Relaxed structures: C5H3ClN2O2

Hydrostatic pressure was applied to C5H3ClN2O2. The atoms and the lattice relaxed at each pressure.

C5H3ClN2O2 (P1), relaxed in r2SCAN+D3(BJ) (doubtful: two programs disagree under rVV10):
13
Lattice="3.7102 -0.0269 0.0046 1.3574 5.643 0.0039 0.0448 0.6587 6.9676" pbc="T T T"
H 4.094 3.362 0.804
N 2.183 0.324 1.068
O 1.672 1.435 1.123
O 4.285 5.506 1.932
Cl 2.566 3.121 3.478
H 1.982 5.895 3.785
C 2.457 5.528 4.684
C 2.856 4.196 4.794
C 1.318 0.708 5.767
H 1.008 1.746 5.763
N 3.436 3.663 5.862
C 3.663 4.458 6.904
C 3.298 5.797 6.882

C5H3ClN2O2 (P1), relaxed in r2SCAN+D4:
13
Lattice="3.7228 -0.0246 0.0015 1.3657 5.6535 -0.0026 0.0395 0.6532 6.9801" pbc="T T T"
H 4.109 3.375 0.795
N 2.189 0.325 1.066
O 1.678 1.436 1.119
O 4.298 5.517 1.923
Cl 2.575 3.126 3.483
H 1.991 5.899 3.789
C 2.465 5.533 4.688
C 2.865 4.201 4.799
C 1.318 0.703 5.777
H 1.008 1.741 5.772
N 3.445 3.668 5.866
C 3.673 4.464 6.908
C 3.307 5.803 6.886

C5H3ClN2O2 (P1), at 2 GPa, relaxed in r2SCAN+D3(BJ):
13
Lattice="3.5121 -0.0441 0.0534 1.2589 5.5084 0.0575 0.1332 0.6889 6.7972" pbc="T T T"
H 3.853 3.223 0.906
N 2.083 0.315 1.102
O 1.584 1.432 1.161
O 4.078 5.353 2.02
Cl 2.455 3.032 3.401
H 1.916 5.822 3.694
C 2.374 5.444 4.595
C 2.748 4.107 4.711
C 1.328 0.751 5.629
H 1.025 1.79 5.626
N 3.301 3.564 5.787
C 3.528 4.353 6.831
C 3.185 5.694 6.803

C5H3ClN2O2 (P1), at 2 GPa, relaxed in rVV10:
13
Lattice="3.5291 -0.0501 0.0518 1.2554 5.5034 0.0677 0.1294 0.7013 6.821" pbc="T T T"
H 3.865 3.199 0.916
N 2.1 0.314 1.113
O 1.593 1.448 1.183
O 4.108 5.338 2.051
Cl 2.457 3.025 3.397
H 1.902 5.837 3.713
C 2.369 5.451 4.615
C 2.748 4.106 4.723
C 1.328 0.765 5.648
H 1.016 1.81 5.648
N 3.307 3.557 5.806
C 3.189 5.699 6.837
C 3.534 4.348 6.861

C5H3ClN2O2 (P1), at 2 GPa, relaxed in r2SCAN+D4:
13
Lattice="3.5197 -0.0431 0.0528 1.2634 5.5138 0.0546 0.1324 0.6861 6.802" pbc="T T T"
H 3.862 3.229 0.902
N 2.087 0.315 1.101
O 1.588 1.432 1.16
O 4.087 5.358 2.016
Cl 2.46 3.036 3.403
H 1.922 5.824 3.697
C 2.381 5.446 4.597
C 2.754 4.109 4.713
C 1.331 0.748 5.633
H 1.028 1.787 5.63
N 3.308 3.567 5.789
C 3.536 4.356 6.832
C 3.192 5.697 6.804

C5H3ClN2O2 (P1), at 4 GPa, relaxed in r2SCAN+D3(BJ):
13
Lattice="3.4043 -0.051 0.0793 1.2099 5.4301 0.0878 0.1814 0.7069 6.6995" pbc="T T T"
H 3.733 3.146 0.958
N 2.032 0.309 1.118
O 1.542 1.429 1.181
O 3.973 5.261 2.065
Cl 2.394 2.984 3.358
H 1.876 5.781 3.647
C 2.329 5.397 4.545
C 2.691 4.058 4.662
C 1.33 0.777 5.551
H 1.028 1.815 5.551
N 3.233 3.511 5.741
C 3.463 4.295 6.785
C 3.129 5.637 6.755

C5H3ClN2O2 (P1), at 4 GPa, relaxed in rVV10:
13
Lattice="3.4231 -0.057 0.076 1.2067 5.4319 0.0959 0.1741 0.7181 6.7331" pbc="T T T"
H 3.745 3.129 0.967
N 2.048 0.308 1.127
O 1.551 1.446 1.199
O 4 5.254 2.094
Cl 2.397 2.98 3.361
H 1.864 5.8 3.67
C 2.324 5.409 4.571
C 2.69 4.062 4.681
C 1.329 0.789 5.577
H 1.018 1.833 5.58
N 3.238 3.508 5.767
C 3.465 4.295 6.823
C 3.131 5.646 6.795

C5H3ClN2O2 (P1), at 4 GPa, relaxed in r2SCAN+D4:
13
Lattice="3.4099 -0.051 0.0785 1.212 5.4331 0.0854 0.18 0.7047 6.7038" pbc="T T T"
H 3.739 3.15 0.955
N 2.035 0.309 1.117
O 1.544 1.429 1.18
O 3.978 5.264 2.062
Cl 2.396 2.985 3.36
H 1.879 5.781 3.649
C 2.332 5.397 4.548
C 2.694 4.059 4.664
C 1.332 0.774 5.555
H 1.029 1.813 5.555
N 3.237 3.512 5.743
C 3.466 4.296 6.786
C 3.133 5.637 6.755

C5H3ClN2O2 (P1), at 8 GPa, relaxed in r2SCAN+D3(BJ):
13
Lattice="3.2672 -0.0587 0.1089 1.1492 5.3266 0.1252 0.2364 0.7291 6.5755" pbc="T T T"
H 3.587 3.05 1.019
N 1.967 0.301 1.134
O 1.489 1.425 1.204
O 3.839 5.138 2.118
Cl 2.315 2.919 3.305
H 0.67 0.401 3.462
C 2.267 5.334 4.481
C 2.614 3.994 4.598
C 1.326 0.81 5.451
H 1.021 1.845 5.458
N 3.142 3.443 5.68
C 3.376 4.22 6.723
C 3.055 5.56 6.69

C5H3ClN2O2 (P1), at 8 GPa, relaxed in rVV10:
13
Lattice="3.2879 -0.0634 0.1068 1.1487 5.3367 0.1326 0.2315 0.7398 6.6127" pbc="T T T"
H 3.601 3.042 1.027
N 1.984 0.3 1.142
O 1.499 1.442 1.221
O 3.868 5.138 2.145
Cl 2.323 2.921 3.313
H 0.663 0.415 3.481
C 2.268 5.352 4.51
C 2.618 4.005 4.621
C 1.329 0.821 5.48
H 1.016 1.862 5.489
N 3.151 3.447 5.71
C 3.063 5.578 6.732
C 3.384 4.229 6.764

C5H3ClN2O2 (P1), at 8 GPa, relaxed in r2SCAN+D4:
13
Lattice="3.2716 -0.0591 0.1088 1.1501 5.3279 0.1241 0.2363 0.7279 6.5773" pbc="T T T"
H 3.592 3.052 1.017
N 1.97 0.301 1.133
O 1.491 1.424 1.203
O 3.842 5.139 2.116
Cl 2.317 2.921 3.306
H 0.67 0.398 3.464
C 2.27 5.333 4.483
C 2.617 3.995 4.6
C 1.328 0.808 5.453
H 1.022 1.844 5.46
N 3.146 3.443 5.681
C 3.38 4.221 6.723
C 3.058 5.56 6.689
